Relaxed structures: Cd2HgTe3

Films of Cd2HgTe3 with (100) faces were cut to different thicknesses. Each has the bulk's composition, and bare surfaces. Indices refer to the conventional cell of the ordered crystal (I-4m2). On the cubic axes of the simpler crystal in which Hg and Cd aren't told apart, (100) is of the type {110}. The in-plane lattice was held at the bulk's, and all atoms relaxed.

The (100) surface of Cd2HgTe3 (I-4m2), 4.7 Å film, relaxed in PBE (VASP):
12
Lattice="4.7007 0 0 0 19.8082 0 0 0 15.3503" pbc="T T F"
Te 0 17.913 6.206
Te 0 4.731 6.268
Te 0 11.309 6.265
Cd 2.35 3.551 7.302
Hg 2.35 10.128 7.326
Cd 2.35 16.745 7.264
Hg 0 0.224 8.024
Cd 0 13.455 8.049
Cd 0 6.841 8.086
Te 2.35 1.405 9.085
Te 2.35 8.009 9.144
Te 2.35 14.635 9.082

The (100) surface of Cd2HgTe3 (I-4m2), 7.1 Å film, relaxed in PBE (VASP):
18
Lattice="4.7007 0 0 0 19.8082 0 0 0 17.7006" pbc="T T F"
Te 0 4.936 6.325
Te 0 11.57 6.331
Te 0 18.151 6.294
Cd 2.35 3.557 7.01
Hg 2.35 10.192 7.027
Cd 2.35 16.773 6.978
Te 2.35 1.413 8.85
Cd 0 6.295 8.85
Te 2.35 8.018 8.85
Cd 0 12.936 8.85
Te 2.35 14.656 8.85
Hg 0 19.453 8.85
Cd 2.35 3.557 10.691
Hg 2.35 10.192 10.673
Cd 2.35 16.773 10.723
Te 0 4.936 11.375
Te 0 11.57 11.37
Te 0 18.151 11.407

The (100) surface of Cd2HgTe3 (I-4m2), 9.4 Å film, relaxed in PBE (VASP):
24
Lattice="4.7007 0 0 0 19.8082 0 0 0 20.051" pbc="T T F"
Te 0 4.919 6.244
Te 0 11.544 6.28
Te 0 18.09 6.25
Cd 2.35 3.635 7.108
Hg 2.35 10.239 7.133
Cd 2.35 16.808 7.137
Cd 0 6.469 8.613
Hg 0 19.659 8.602
Cd 0 13.061 8.673
Te 2.35 1.513 8.954
Te 2.35 8.104 8.967
Te 2.35 14.711 9
Te 0 4.807 11.051
Te 0 11.417 11.097
Te 0 18.008 11.084
Cd 2.35 3.157 11.378
Hg 2.35 9.755 11.449
Cd 2.35 16.373 11.438
Hg 0 0.334 12.918
Cd 0 6.904 12.914
Cd 0 13.539 12.943
Te 2.35 1.64 13.771
Te 2.35 8.186 13.801
Te 2.35 14.823 13.807
